Relaxed structures: FeNiB

Films of FeNiB with (010) faces were cut to different thicknesses. Each has the bulk's composition, and bare surfaces. Indices refer to the conventional cell of the ordered crystal (Ima2). On the tetragonal axes of the simpler crystal in which Fe and Ni aren't told apart, (010) is of the type {100}. The in-plane lattice was held at the bulk's, and all atoms relaxed.

The (010) surface of FeNiB (Ima2), 5.0 Å film, spin-polarized, relaxed in PBEsol (Quantum ESPRESSO):
12
Lattice="4.9635 0 0 0 4.1836 0 0 0 17.1756" pbc="T T F"
Fe 4.655 3.138 6.555
Ni 2.707 1.046 6.678
B 1.26 2.166 7.44
B 1.26 4.11 7.44
Fe 4.573 1.046 8.031
Ni 2.917 3.138 8.068
Fe 2.091 1.046 9.144
Ni 0.436 3.138 9.108
B 3.742 2.166 9.735
B 3.742 4.11 9.735
Ni 0.225 1.046 10.497
Fe 2.173 3.138 10.621

The (010) surface of FeNiB (Ima2), 7.5 Å film, spin-polarized, relaxed in PBEsol (Quantum ESPRESSO):
18
Lattice="4.9635 0 0 0 4.1836 0 0 0 19.6701" pbc="T T F"
Fe 4.639 3.138 6.567
Ni 2.712 1.046 6.652
B 1.263 2.189 7.425
B 1.263 4.087 7.425
Fe 4.56 1.046 8.045
Ni 2.935 3.138 8.119
Fe 2.089 1.046 9.011
Ni 0.387 3.138 9.078
B 3.728 0 9.835
B 3.728 2.092 9.835
Ni 0.387 1.046 10.592
Fe 2.089 3.138 10.659
Ni 2.935 1.046 11.551
Fe 4.56 3.138 11.625
B 1.263 0.097 12.245
B 1.263 1.995 12.245
Ni 2.712 3.138 13.018
Fe 4.639 1.046 13.103

The (010) surface of FeNiB (Ima2), 10.0 Å film, spin-polarized, relaxed in PBEsol (Quantum ESPRESSO):
24
Lattice="4.9635 0 0 0 4.1836 0 0 0 22.1645" pbc="T T F"
Fe 4.629 3.138 6.56
Ni 2.722 1.046 6.654
B 1.267 2.195 7.412
B 1.267 4.081 7.412
Fe 4.575 1.046 8.033
Ni 2.938 3.138 8.12
Fe 2.078 1.046 9.008
Ni 0.38 3.138 9.053
B 3.725 0.032 9.832
B 3.725 2.059 9.832
Ni 0.412 1.046 10.635
Fe 2.063 3.138 10.677
Ni 2.894 1.046 11.53
Fe 4.545 3.138 11.487
B 1.243 0.032 12.332
B 1.243 2.059 12.332
Ni 2.861 3.138 13.112
Fe 4.559 1.046 13.156
Ni 0.456 3.138 14.045
Fe 2.093 1.046 14.132
B 3.749 2.195 14.753
B 3.749 4.081 14.753
Ni 0.24 1.046 15.51
Fe 2.147 3.138 15.605
